Relaxed structures: Fe5Si3

In Fe5Si3, one Si atom in 12 was replaced by Ni, Cu or Au. All runs used one cell of 32 atoms, in which the atoms and the lattice relaxed.

Ni substituting for Si in Fe5Si3 (P63/mcm), 1 in 12, spin-polarized, relaxed in r2SCAN:
{"group": "Amm2", "cell": {"a": 9.306, "b": 11.825, "c": 6.663}, "sites": [["Fe", "2a", 0, 0, 0.2266], ["Fe", "2b", 0.5, 0, 0.2188], ["Fe", "4c", 0.2491, 0, 0.7924], ["Fe", "4d", 0, 0.1212, 0.8768], ["Fe", "4e", 0.5, 0.1179, 0.8791], ["Fe", "8f", 0.125, 0.1639, 0.5001], ["Fe", "8f", 0.2522, 0.1196, 0.1144], ["Fe", "8f", 0.3743, 0.1683, 0.5027], ["Ni", "2b", 0.5, 0, 0.593], ["Si", "2a", 0, 0, 0.6], ["Si", "4c", 0.2563, 0, 0.3998], ["Si", "4d", 0, 0.1979, 0.1951], ["Si", "4e", 0.5, 0.2005, 0.2018], ["Si", "8f", 0.246, 0.2034, 0.8006]]}

Ni substituting for Si in Fe5Si3 (P63/mcm), 1 in 12, spin-polarized, relaxed in PBEsol:
{"group": "Amm2", "cell": {"a": 9.224, "b": 11.516, "c": 6.627}, "sites": [["Fe", "2a", 0, 0, 0.2393], ["Fe", "2b", 0.5, 0, 0.2242], ["Fe", "4c", 0.2524, 0, 0.766], ["Fe", "4d", 0, 0.1192, 0.8798], ["Fe", "4e", 0.5, 0.1147, 0.879], ["Fe", "8f", 0.1254, 0.1659, 0.5003], ["Fe", "8f", 0.2493, 0.1191, 0.1218], ["Fe", "8f", 0.3746, 0.1717, 0.5], ["Ni", "2b", 0.5, 0, 0.5864], ["Si", "2a", 0, 0, 0.6047], ["Si", "4c", 0.2566, 0, 0.4007], ["Si", "4d", 0, 0.1976, 0.1976], ["Si", "4e", 0.5, 0.1985, 0.1993], ["Si", "8f", 0.2468, 0.1971, 0.8031]]}

Ni substituting for Si in Fe5Si3 (P63/mcm), 1 in 12, spin-polarized, relaxed in HSEsol:
{"group": "Amm2", "cell": {"a": 9.321, "b": 11.933, "c": 6.647}, "sites": [["Fe", "2a", 0, 0, 0.2262], ["Fe", "2b", 0.5, 0, 0.2023], ["Fe", "4c", 0.249, 0, 0.7969], ["Fe", "4d", 0, 0.1195, 0.8755], ["Fe", "4e", 0.5, 0.1179, 0.8701], ["Fe", "8f", 0.1243, 0.1642, 0.5014], ["Fe", "8f", 0.2524, 0.1181, 0.1159], ["Fe", "8f", 0.3744, 0.1678, 0.5052], ["Ni", "2b", 0.5, 0, 0.5891], ["Si", "2a", 0, 0, 0.5984], ["Si", "4c", 0.2579, 0, 0.4019], ["Si", "4d", 0, 0.1961, 0.194], ["Si", "4e", 0.5, 0.198, 0.2005], ["Si", "8f", 0.2456, 0.2029, 0.8041]]}

Ni substituting for Si in Fe5Si3 (P63/mcm), 1 in 12, spin-polarized, relaxed in HSE06:
{"group": "Amm2", "cell": {"a": 9.421, "b": 12.048, "c": 6.733}, "sites": [["Fe", "2a", 0, 0, 0.2281], ["Fe", "2b", 0.5, 0, 0.2078], ["Fe", "4c", 0.2486, 0, 0.7946], ["Fe", "4d", 0, 0.1195, 0.8749], ["Fe", "4e", 0.5, 0.1195, 0.8661], ["Fe", "8f", 0.1242, 0.1648, 0.5018], ["Fe", "8f", 0.2523, 0.1178, 0.1155], ["Fe", "8f", 0.3743, 0.1687, 0.5063], ["Ni", "2b", 0.5, 0, 0.5903], ["Si", "2a", 0, 0, 0.5981], ["Si", "4c", 0.2582, 0, 0.4023], ["Si", "4d", 0, 0.1958, 0.1947], ["Si", "4e", 0.5, 0.1957, 0.2004], ["Si", "8f", 0.2456, 0.2029, 0.8039]]}

Cu substituting for Si in Fe5Si3 (P63/mcm), 1 in 12, spin-polarized, relaxed in r2SCAN:
{"group": "Amm2", "cell": {"a": 9.301, "b": 11.8, "c": 6.699}, "sites": [["Cu", "2b", 0.5, 0, 0.5798], ["Fe", "2a", 0, 0, 0.2052], ["Fe", "2b", 0.5, 0, 0.2015], ["Fe", "4c", 0.2534, 0, 0.7723], ["Fe", "4d", 0, 0.12, 0.8876], ["Fe", "4e", 0.5, 0.1142, 0.8836], ["Fe", "8f", 0.1249, 0.164, 0.4976], ["Fe", "8f", 0.2509, 0.1211, 0.124], ["Fe", "8f", 0.3733, 0.1721, 0.5012], ["Si", "2a", 0, 0, 0.6067], ["Si", "4c", 0.2575, 0, 0.4027], ["Si", "4d", 0, 0.2046, 0.1997], ["Si", "4e", 0.5, 0.2025, 0.2046], ["Si", "8f", 0.2466, 0.1972, 0.8037]]}

Cu substituting for Si in Fe5Si3 (P63/mcm), 1 in 12, spin-polarized, relaxed in PBEsol:
{"group": "Amm2", "cell": {"a": 9.232, "b": 11.505, "c": 6.642}, "sites": [["Cu", "2b", 0.5, 0, 0.587], ["Fe", "2a", 0, 0, 0.2389], ["Fe", "2b", 0.5, 0, 0.2205], ["Fe", "4c", 0.2499, 0, 0.7662], ["Fe", "4d", 0, 0.1192, 0.8801], ["Fe", "4e", 0.5, 0.1142, 0.8836], ["Fe", "8f", 0.1251, 0.1661, 0.4998], ["Fe", "8f", 0.2491, 0.1189, 0.1215], ["Fe", "8f", 0.374, 0.1728, 0.4992], ["Si", "2a", 0, 0, 0.6047], ["Si", "4c", 0.2554, 0, 0.3997], ["Si", "4d", 0, 0.1976, 0.1974], ["Si", "4e", 0.5, 0.1994, 0.2016], ["Si", "8f", 0.2471, 0.1968, 0.8023]]}

Cu substituting for Si in Fe5Si3 (P63/mcm), 1 in 12, spin-polarized, relaxed in HSEsol:
{"group": "Amm2", "cell": {"a": 9.322, "b": 11.922, "c": 6.684}, "sites": [["Cu", "2b", 0.5, 0, 0.5708], ["Fe", "2a", 0, 0, 0.2071], ["Fe", "2b", 0.5, 0, 0.1859], ["Fe", "4c", 0.2557, 0, 0.7746], ["Fe", "4d", 0, 0.1182, 0.8918], ["Fe", "4e", 0.5, 0.1174, 0.8719], ["Fe", "8f", 0.1254, 0.164, 0.4982], ["Fe", "8f", 0.2486, 0.1206, 0.1268], ["Fe", "8f", 0.3732, 0.1712, 0.5027], ["Si", "2a", 0, 0, 0.6081], ["Si", "4c", 0.2559, 0, 0.4053], ["Si", "4d", 0, 0.2052, 0.2001], ["Si", "4e", 0.5, 0.1983, 0.2024], ["Si", "8f", 0.2444, 0.1946, 0.8063]]}

Cu substituting for Si in Fe5Si3 (P63/mcm), 1 in 12, spin-polarized, relaxed in HSE06:
{"group": "Amm2", "cell": {"a": 9.418, "b": 11.994, "c": 6.79}, "sites": [["Cu", "2b", 0.5, 0, 0.5768], ["Fe", "2a", 0, 0, 0.2061], ["Fe", "2b", 0.5, 0, 0.2039], ["Fe", "4c", 0.2533, 0, 0.7686], ["Fe", "4d", 0, 0.1183, 0.8874], ["Fe", "4e", 0.5, 0.1117, 0.8841], ["Fe", "8f", 0.1249, 0.1646, 0.4958], ["Fe", "8f", 0.2519, 0.1193, 0.1239], ["Fe", "8f", 0.3726, 0.1715, 0.5039], ["Si", "2a", 0, 0, 0.6045], ["Si", "4c", 0.258, 0, 0.4043], ["Si", "4d", 0, 0.2039, 0.1975], ["Si", "4e", 0.5, 0.2026, 0.2066], ["Si", "8f", 0.2462, 0.1958, 0.8044]]}

Au substituting for Si in Fe5Si3 (P63/mcm), 1 in 12, spin-polarized, relaxed in r2SCAN:
{"group": "Amm2", "cell": {"a": 9.335, "b": 11.98, "c": 6.725}, "sites": [["Au", "2b", 0.5, 0, 0.5923], ["Fe", "2a", 0, 0, 0.2236], ["Fe", "2b", 0.5, 0, 0.1847], ["Fe", "4c", 0.2404, 0, 0.8079], ["Fe", "4d", 0, 0.1221, 0.8745], ["Fe", "4e", 0.5, 0.1252, 0.8904], ["Fe", "8f", 0.1243, 0.1637, 0.4992], ["Fe", "8f", 0.2525, 0.1204, 0.1171], ["Fe", "8f", 0.371, 0.1757, 0.4994], ["Si", "2a", 0, 0, 0.5988], ["Si", "4c", 0.2512, 0, 0.3973], ["Si", "4d", 0, 0.1974, 0.1933], ["Si", "4e", 0.5, 0.202, 0.2065], ["Si", "8f", 0.2442, 0.202, 0.7995]]}

Au substituting for Si in Fe5Si3 (P63/mcm), 1 in 12, spin-polarized, relaxed in PBEsol:
{"group": "Amm2", "cell": {"a": 9.271, "b": 11.658, "c": 6.689}, "sites": [["Au", "2b", 0.5, 0, 0.5874], ["Fe", "2a", 0, 0, 0.2391], ["Fe", "2b", 0.5, 0, 0.1917], ["Fe", "4c", 0.242, 0, 0.7706], ["Fe", "4d", 0, 0.1205, 0.8783], ["Fe", "4e", 0.5, 0.1222, 0.8931], ["Fe", "8f", 0.1242, 0.166, 0.4991], ["Fe", "8f", 0.2477, 0.1195, 0.1233], ["Fe", "8f", 0.3707, 0.179, 0.4982], ["Si", "2a", 0, 0, 0.6042], ["Si", "4c", 0.2509, 0, 0.3985], ["Si", "4d", 0, 0.197, 0.196], ["Si", "4e", 0.5, 0.2008, 0.2069], ["Si", "8f", 0.244, 0.1959, 0.8021]]}

Au substituting for Si in Fe5Si3 (P63/mcm), 1 in 12, spin-polarized, relaxed in HSEsol:
{"group": "Amm2", "cell": {"a": 9.351, "b": 12.085, "c": 6.71}, "sites": [["Au", "2b", 0.5, 0, 0.5844], ["Fe", "2a", 0, 0, 0.2227], ["Fe", "2b", 0.5, 0, 0.1808], ["Fe", "4c", 0.2453, 0, 0.8082], ["Fe", "4d", 0, 0.1205, 0.8721], ["Fe", "4e", 0.5, 0.1243, 0.8831], ["Fe", "8f", 0.1238, 0.1637, 0.4999], ["Fe", "8f", 0.2539, 0.1189, 0.1173], ["Fe", "8f", 0.3711, 0.1753, 0.5034], ["Si", "2a", 0, 0, 0.5978], ["Si", "4c", 0.2514, 0, 0.3995], ["Si", "4d", 0, 0.1955, 0.1911], ["Si", "4e", 0.5, 0.1992, 0.2064], ["Si", "8f", 0.243, 0.2012, 0.8028]]}

Au substituting for Si in Fe5Si3 (P63/mcm), 1 in 12, spin-polarized, relaxed in HSE06:
{"group": "Amm2", "cell": {"a": 9.457, "b": 12.212, "c": 6.79}, "sites": [["Au", "2b", 0.5, 0, 0.5871], ["Fe", "2a", 0, 0, 0.2245], ["Fe", "2b", 0.5, 0, 0.183], ["Fe", "4c", 0.2441, 0, 0.8074], ["Fe", "4d", 0, 0.1208, 0.8702], ["Fe", "4e", 0.5, 0.125, 0.8837], ["Fe", "8f", 0.1236, 0.1641, 0.5002], ["Fe", "8f", 0.2534, 0.1184, 0.1163], ["Fe", "8f", 0.3712, 0.1751, 0.5037], ["Si", "2a", 0, 0, 0.5968], ["Si", "4c", 0.2511, 0, 0.3997], ["Si", "4d", 0, 0.1951, 0.1908], ["Si", "4e", 0.5, 0.1988, 0.2073], ["Si", "8f", 0.243, 0.2013, 0.8024]]}
